Relaxed structures: CoIrF6

The Co and Ir atoms of CoIrF6 were arranged in different patterns on the sites that they share. All patterns used one cell of 24 atoms with 6 of these sites, and the atoms and the lattice relaxed.

CoIrF6 (R-3), spin-polarized, relaxed in PBEsol (Quantum ESPRESSO):
{"group": "R-3", "cell": {"a": 4.991, "c": 13.587}, "sites": [["Co", "3a", 0, 0, 0], ["F", "18f", 0.0001, 0.6391, 0.2504], ["Ir", "3b", 0, 0, 0.5]]}
